Relaxed structures: In5GaP6

One point defect at a time was put into In5GaP6: In vacancy (site 3 of 3); Ga-on-In antisite (site 3 of 3). The perfect cell has 24 atoms. Its lattice was held, and the atoms relaxed.

A neutral In vacancy (site 3 of 3) in In5GaP6 (P-4m2), 24-atom cell, spin-polarized, relaxed in PBEsol (VASP):
{"group": "I-42m", "cell": {"a": 5.802, "c": 34.887}, "sites": [["Ga", "4d", 0, 0.5, 0.25], ["In", "2b", 0, 0, 0.5], ["In", "4e", 0, 0, 0.1683], ["In", "4e", 0, 0, 0.3307], ["In", "8h", 0, 0.5, 0.0809], ["P", "8i", 0.232, 0.232, 0.962], ["P", "8i", 0.2478, 0.2478, 0.6256], ["P", "8i", 0.249, 0.249, 0.7871]]}

A neutral Ga-on-In antisite (site 3 of 3) in In5GaP6 (P-4m2), 24-atom cell, relaxed in PBEsol (VASP):
{"group": "I-42m", "cell": {"a": 5.802, "c": 34.887}, "sites": [["Ga", "2a", 0, 0, 0], ["Ga", "4d", 0, 0.5, 0.25], ["In", "2b", 0, 0, 0.5], ["In", "4e", 0, 0, 0.169], ["In", "4e", 0, 0, 0.3297], ["In", "8h", 0, 0.5, 0.0831], ["P", "8i", 0.2377, 0.2377, 0.9602], ["P", "8i", 0.2474, 0.2474, 0.6264], ["P", "8i", 0.2485, 0.2485, 0.7868]]}
